Crystal record: RbRhSe2 (R3m)

RbRhSe2 was derived from KRhSe2 (R3m) by replacing K by Rb.

Structure relaxed by r2SCAN in the program VASP. Also run on that structure: G0W0@r2SCAN (VASP).

Computing times, on virtual CPUs of a shared AMD EPYC server
Method | k-points | One run
r2SCAN (VASP) | 12×12×12 | not given
TASK (VASP) | 12×12×12 | not given
HSE06 (VASP) | 7×7×7 | not given
G0W0@r2SCAN (VASP) | 6×6×6 | not given
QSGW (VASP) | 3×3×3 | not given
PBEsol+DMFT (w2dynamics) | 10×10×10 | 6.1 min on 8 CPUs
One run is the wall time to compute the 4-atom cell from scratch, at fixed geometry with those k-points, plus any analysis of its bands, orbitals and charges, which differs between methods. DMFT's k-points and times are for primitive cells, which can have fewer atoms, and one run covers its bands and all the iterations of its loop.

The G0W0@r2SCAN k-mesh misses a band edge, which was reached by a step of 0.41 eV along the r2SCAN bands. For the thermal conductivity, force constants were fitted to randomly displaced supercells, with k-meshes of their own, for the phonons' Boltzmann equation with three-phonon, four-phonon and isotope scattering. The crystal is perfect, ordered and at its 0 K volume, and conduction and scattering by electrons are left out. With r2SCAN or PBEsol, half of about 90 measured crystals came within a fifth and nine in ten within a factor of 2, not counting the softest and most anharmonic, for which no value is given. Where no program gave Born charges under r2SCAN, PBEsol's were used, which in eleven tests changed a value by up to 4%. A learned potential lacks long-range dipole forces, and is typically 10 to 25% from DFT.

The crystal is trigonal (R3m). Its primitive cell in extended XYZ format, in Å:
4
Lattice="-1.9328 3.3477 0 1.9328 3.3477 0 1.9328 -1.1159 -7.4848" pbc="T T T"
Rb 1.933 3.348 -0.002
Se 1.933 1.116 -4.997
Se 0 2.232 -2.577
Rh 1.933 3.348 -3.795

At 0 K, r2SCAN finds no imaginary vibration at the zone centre.

Method | Band gap (eV) | Formation energy (eV/atom) | Volume per atom (Å³) | Mean lattice thermal conductivity at 300 K (W/(m K))
r2SCAN | 1.06 | −0.840 | 24.21 | 5.38
G0W0@r2SCAN | 1.50 | n/a | n/a | n/a

In r2SCAN the gap is indirect; the valence edge is mainly Rh d and Se p; the conduction edge is mainly Rh d. QSGW tends to overestimate gaps. The self-consistent QSGW in the program VASP gives a band gap of 2.08 eV. The machine-learned potential PET-OMAD-S disagrees on the mean lattice thermal conductivity at 300 K, giving 3.99 W/(m K). Dynamical mean-field theory (PBEsol+DMFT in w2dynamics; U = 4.5 eV and J = 0.67 eV on Rh d; a static U of 3 eV on Se p) describes the paramagnet at 600 K. Such results depend on U and J, and a gap is typically 0.6 eV off. The paramagnet is an insulator, whose states are 43% Rh d just below the gap and 44% just above. It has a gap of about 1.2 eV and no large unscreened d moment.